Relaxed structures: Ag2PbBr4

Films of Ag2PbBr4 with (110) faces were cut to different thicknesses. Each has the bulk's composition, and bare surfaces. Indices refer to the conventional cell of the ordered crystal (C2/m). The in-plane lattice was held at the bulk's, and all atoms relaxed.

Ag2PbBr4 (C2/m), relaxed in r2SCAN:
{"group": "C2/m", "cell": {"a": 12.676, "b": 4.538, "c": 7.88, "beta": 102.26}, "sites": [["Ag", "4i", 0.1208, 0.5, 0.5507], ["Br", "4i", 0.1288, 0, 0.3746], ["Br", "4i", 0.1295, 0.5, 0.8876], ["Pb", "2a", 0, 0, 0]]}

Ag2PbBr4 (C2/m), relaxed in PBEsol:
{"group": "C2/m", "cell": {"a": 12.438, "b": 4.481, "c": 7.775, "beta": 102.52}, "sites": [["Ag", "4i", 0.1207, 0.5, 0.5502], ["Br", "4i", 0.13, 0, 0.3776], ["Br", "4i", 0.1309, 0.5, 0.8867], ["Pb", "2a", 0, 0, 0]]}

The (110) surface of Ag2PbBr4 (C2/m), 4.2 Å film, relaxed in r2SCAN:
7
Lattice="7.882 0.227 0 -1.5354 6.5518 0 0 0 16.109" pbc="T T F"
Br 6.736 0.87 6.256
Ag 4.832 1.906 7.534
Br 1.059 6.549 7.669
Pb 6.302 5.373 8.055
Br 3.664 3.97 8.44
Ag 1.427 2.061 8.575
Br -0.477 3.097 9.853

The (110) surface of Ag2PbBr4 (C2/m), 4.2 Å film, relaxed in PBEsol:
7
Lattice="7.7694 0.2135 0 -1.5213 6.4357 0 0 0 16.109" pbc="T T F"
Br 6.597 0.821 6.213
Ag 4.843 1.99 7.483
Br 1.058 6.457 7.617
Pb 6.206 5.269 8.055
Br 3.585 3.867 8.492
Ag 1.322 1.898 8.626
Br -0.433 3.068 9.896

The (110) surface of Ag2PbBr4 (C2/m), 8.5 Å film, relaxed in r2SCAN:
14
Lattice="7.882 0.227 0 -1.5354 6.5518 0 0 0 20.3453" pbc="T T F"
Br 6.485 1.138 6.746
Br 3.314 3.99 7.565
Pb 5.929 5.26 7.87
Ag 4.281 1.4 8.035
Br 2.051 0.245 8.778
Br -0.38 3.029 9.939
Ag 2.256 3.101 9.9
Ag 2.423 6.013 10.446
Br 5.059 6.085 10.406
Br 4.163 2.316 11.568
Ag 1.933 1.162 12.311
Pb 6.632 4.081 12.475
Br 1.364 5.123 12.781
Br -0.271 1.424 13.599

The (110) surface of Ag2PbBr4 (C2/m), 8.5 Å film, relaxed in PBEsol:
14
Lattice="7.7694 0.2135 0 -1.5213 6.4357 0 0 0 20.3453" pbc="T T F"
Br 6.324 1.143 6.847
Br 3.184 3.941 7.614
Pb 5.809 5.135 7.908
Ag 4.166 1.438 8.138
Br 1.968 0.239 8.811
Br -0.363 2.984 9.911
Ag 2.233 3.027 9.943
Ag 2.368 5.917 10.403
Br 4.965 5.96 10.435
Br 4.155 2.269 11.535
Ag 1.956 1.071 12.208
Pb 6.562 4.022 12.437
Br 1.417 5.002 12.731
Br -0.201 1.365 13.499

The (110) surface of Ag2PbBr4 (C2/m), 12.7 Å film, relaxed in r2SCAN:
21
Lattice="7.882 0.227 0 -1.5354 6.5518 0 0 0 24.5817" pbc="T T F"
Br 6.612 1.112 6.54
Br 3.459 3.992 7.428
Ag 4.338 1.358 7.66
Pb 6.026 5.326 7.911
Br 2.236 0.222 8.681
Ag 2.259 3.16 9.645
Br -0.371 2.967 9.709
Br 4.968 6.129 10.486
Ag 2.321 5.99 10.636
Br 3.713 2.358 11.738
Pb 6.258 3.967 12.291
Br 0.922 5.35 12.844
Ag 2.314 1.718 13.946
Br -0.334 1.579 14.095
Ag 2.376 4.548 14.937
Br 5.006 4.74 14.873
Br 3.934 0.934 15.901
Pb 6.491 2.609 16.671
Ag 0.297 6.35 16.922
Br 1.176 3.716 17.154
Br 7.44 0.271 18.041

The (110) surface of Ag2PbBr4 (C2/m), 12.7 Å film, relaxed in PBEsol:
21
Lattice="7.7694 0.2135 0 -1.5213 6.4357 0 0 0 24.5817" pbc="T T F"
Br 6.416 1.158 6.689
Br 3.282 4.034 7.429
Ag 4.163 1.517 7.752
Pb 5.88 5.247 7.988
Br 2.178 0.196 8.727
Ag 2.281 3.058 9.634
Br -0.326 2.957 9.732
Br 4.841 6.025 10.543
Ag 2.24 5.827 10.648
Br 3.652 2.282 11.719
Pb 6.164 3.889 12.291
Br 0.907 5.282 12.863
Ag 2.32 1.736 13.934
Br -0.281 1.538 14.039
Br 4.885 4.607 14.849
Ag 2.278 4.505 14.948
Br 3.903 0.932 15.855
Pb 6.449 2.53 16.594
Ag 0.397 6.047 16.83
Br 1.277 3.53 17.153
Br 5.913 6.619 17.893
